Relaxed structures: Sr2ZrTiO6

Hydrostatic pressure was applied to Sr2ZrTiO6. The atoms and the lattice relaxed at each pressure.

Sr2ZrTiO6 (P4/mmm), at 5 GPa, relaxed in PBE (VASP):
{"group": "P4/mmm", "cell": {"a": 5.67, "c": 4.044}, "sites": [["O", "1a", 0, 0, 0], ["O", "1c", 0.5, 0.5, 0], ["O", "4k", 0.2422, 0.2422, 0.5], ["Sr", "2f", 0, 0.5, 0], ["Ti", "1b", 0, 0, 0.5], ["Zr", "1d", 0.5, 0.5, 0.5]]}

Sr2ZrTiO6 (P4/mmm), at 5 GPa, relaxed in LDA (SIESTA):
{"group": "P4/mmm", "cell": {"a": 5.571, "c": 3.971}, "sites": [["O", "1a", 0, 0, 0], ["O", "1c", 0.5, 0.5, 0], ["O", "4k", 0.2418, 0.2418, 0.5], ["Sr", "2f", 0, 0.5, 0], ["Ti", "1b", 0, 0, 0.5], ["Zr", "1d", 0.5, 0.5, 0.5]]}

Sr2ZrTiO6 (P4/mmm), at 10 GPa, relaxed in PBE (VASP):
{"group": "P4/mmm", "cell": {"a": 5.622, "c": 4.009}, "sites": [["O", "1a", 0, 0, 0], ["O", "1c", 0.5, 0.5, 0], ["O", "4k", 0.2421, 0.2421, 0.5], ["Sr", "2f", 0, 0.5, 0], ["Ti", "1b", 0, 0, 0.5], ["Zr", "1d", 0.5, 0.5, 0.5]]}

Sr2ZrTiO6 (P4/mmm), at 10 GPa, relaxed in LDA (SIESTA):
{"group": "P4/mmm", "cell": {"a": 5.529, "c": 3.943}, "sites": [["O", "1a", 0, 0, 0], ["O", "1c", 0.5, 0.5, 0], ["O", "4k", 0.2418, 0.2418, 0.5], ["Sr", "2f", 0, 0.5, 0], ["Ti", "1b", 0, 0, 0.5], ["Zr", "1d", 0.5, 0.5, 0.5]]}

Sr2ZrTiO6 (P4/mmm), at 15 GPa, relaxed in PBE (VASP):
{"group": "P4/mmm", "cell": {"a": 5.578, "c": 3.977}, "sites": [["O", "1a", 0, 0, 0], ["O", "1c", 0.5, 0.5, 0], ["O", "4k", 0.2421, 0.2421, 0.5], ["Sr", "2f", 0, 0.5, 0], ["Ti", "1b", 0, 0, 0.5], ["Zr", "1d", 0.5, 0.5, 0.5]]}

Sr2ZrTiO6 (P4/mmm), at 15 GPa, relaxed in LDA (SIESTA):
{"group": "P4/mmm", "cell": {"a": 5.491, "c": 3.915}, "sites": [["O", "1a", 0, 0, 0], ["O", "1c", 0.5, 0.5, 0], ["O", "4k", 0.2418, 0.2418, 0.5], ["Sr", "2f", 0, 0.5, 0], ["Ti", "1b", 0, 0, 0.5], ["Zr", "1d", 0.5, 0.5, 0.5]]}
